Crystal record: K2TiF5 (Immm)

The starting structure is a calculated one from the Open Quantum Materials Database.

Method
We optimised the atoms and lattice with plane-wave r2SCAN in our DFT code, keeping the symmetry. For comparison we relaxed it with the hybrid HSE06 (our DFT code) and PBEsol (our DFT code).

Computing times, on virtual CPUs of a shared Intel Xeon server
Method | k-points | One run
r2SCAN (our DFT code) | 10×10×10 | 2.4 min on 6 CPUs
r2SCAN (VASP) | 10×10×10 | not given
PBEsol (our DFT code) | 10×10×10 | 1.9 min on 2 CPUs
r2SCAN (our DFT code, second run) | 10×10×10 | 57 s on 4 CPUs
HSE06 (our DFT code) | 10×10×10 | 2.3 min on 16 CPUs
One run is the wall time to compute the 8-atom cell from scratch, at fixed geometry with those k-points, plus any analysis of its bands, orbitals and charges, which differs between methods.

The density of states is a broadened average over interpolated bands, and can be 20% or more from the value at the Fermi level itself. Bulk K2TiF5 was computed with parallel spins. At its relaxed geometry under PBEsol, the lower of two antiparallel starts ends within 15 meV per magnetic atom, so the true order is left open.

Structure
{"space_group": "Immm (No. 71)", "abc_angstrom": [4.065, 5.885, 11.304], "angles": [90, 90, 90], "sites": [["F", "2b", 0.5, 0, 0], ["F", "8l", 0, 0.2268, 0.1264], ["K", "4i", 0, 0, 0.3303], ["Ti", "2a", 0, 0, 0]]}

Properties
Band gap (eV): r2SCAN gives 0.47, HSE06 gives 2.82, PBEsol gives 0.00
Formation energy (eV/atom): r2SCAN gives −3.398, HSE06 gives −3.345, PBEsol gives −3.126
Spin moment per atom (μB): r2SCAN gives 0.12, HSE06 gives 0.12, PBEsol gives 0.12
Volume per atom (Å³): r2SCAN gives 16.90, HSE06 gives 17.38, PBEsol gives 16.80
Bulk modulus (GPa): PBEsol gives 40
Density of states at E_F (states/eV per atom): PBEsol gives 0.33

In r2SCAN the valence edge is mainly Ti d; the conduction edge is mainly Ti d. In VASP, r2SCAN gives a band gap of 0.00 eV. PBEsol+DMFT in the program w2dynamics has no result, as its self-consistent loop didn't settle.

Stability
At 0 K, PBEsol finds no imaginary vibration at the zone centre.